Computed properties of KMnI3 (P63/mmc)

KMnI3 was derived from CsMnI3 (P63/mmc) by replacing Cs by K.

How was it computed?
GPAW relaxed the cell in PBE, with GPAW's PBE PAW data sets, plane waves to 550 eV, Gaussian smearing of 0.02 eV. That geometry also served for the hybrid HSE06 (VASP). A copy was also relaxed with PW91+U (VASP; U = 3.9 eV on Mn d).

Computing times, on virtual CPUs of a shared server
Method | k-points | One run
PBE (GPAW) | 4×4×4 | 2.4 min on 4 CPUs
PW91+U (VASP) | 4×4×4 | not given
TPSS (Quantum ESPRESSO) | 4×4×4 | not given
HSE06 (VASP) | 2×2×2 | not given
One run is the wall time to compute the 10-atom cell from scratch, at fixed geometry with those k-points, plus any analysis of its bands, orbitals and charges, which differs between methods.

A machine-learned potential finds that this structure, once disturbed, distorts and gains at least 21 meV per atom. Spin-orbit coupling is left out of the properties listed below, though the crystal holds I. The formation energy's elemental references include the I2 molecule and antiferromagnetic fcc Mn. In PW91+U, the conduction edge lies off the points of symmetry and was only roughly located, which at times puts the electron mass 10% or more off. Bulk KMnI3 was computed with one antiparallel order, which can lower its symmetry. At its relaxed geometry under PBE, the parallel order ends about 55 meV per magnetic atom higher, and no other order was tried.

What does the calculation predict?
Method | Band gap (eV) | Formation energy (eV/atom) | Volume per atom (Å³) | Harmonic-mean electron mass (m_e)
PBE | 1.73 | −0.947 | 39.71 | 1.370
HSE06 | 3.74 | n/a | n/a | n/a
PW91+U | 2.82 | n/a | 41.00 | 0.590

In PBE the gap is nearly direct; the valence edge is mainly I p and Mn d; the conduction edge is mainly Mn d.

What is known of its stability?
At 0 K, PBE finds it unstable, with imaginary vibration at the zone centre (down to 28i cm⁻¹).

Where are the atoms?
data_KMnI3
_symmetry_space_group_name_H-M 'P63/mmc'
_symmetry_Int_Tables_number 194
_cell_length_a 8.158
_cell_length_b 8.158
_cell_length_c 6.888
_cell_angle_alpha 90
_cell_angle_beta 90
_cell_angle_gamma 120
loop_
_atom_site_label
_atom_site_fract_x
_atom_site_fract_y
_atom_site_fract_z
Mn1 0 0 0
I1 0.1647 0.3295 0.25
K1 0.6667 0.3333 0.25